Relaxed structures: CoNi

In CoNi, every Co atom was replaced by Fe, Ru, Pd or Pt. Each began in the structure of CoNi, and the atoms and the lattice relaxed within its symmetry.

PdNi (R-3m), held on the lattice of CoNi, spin-polarized, relaxed in PBEsol (VASP):
{"group": "R-3m", "cell": {"a": 2.44, "c": 12.053}, "sites": [["Ni", "3b", 0, 0, 0.5], ["Pd", "3a", 0, 0, 0]]}
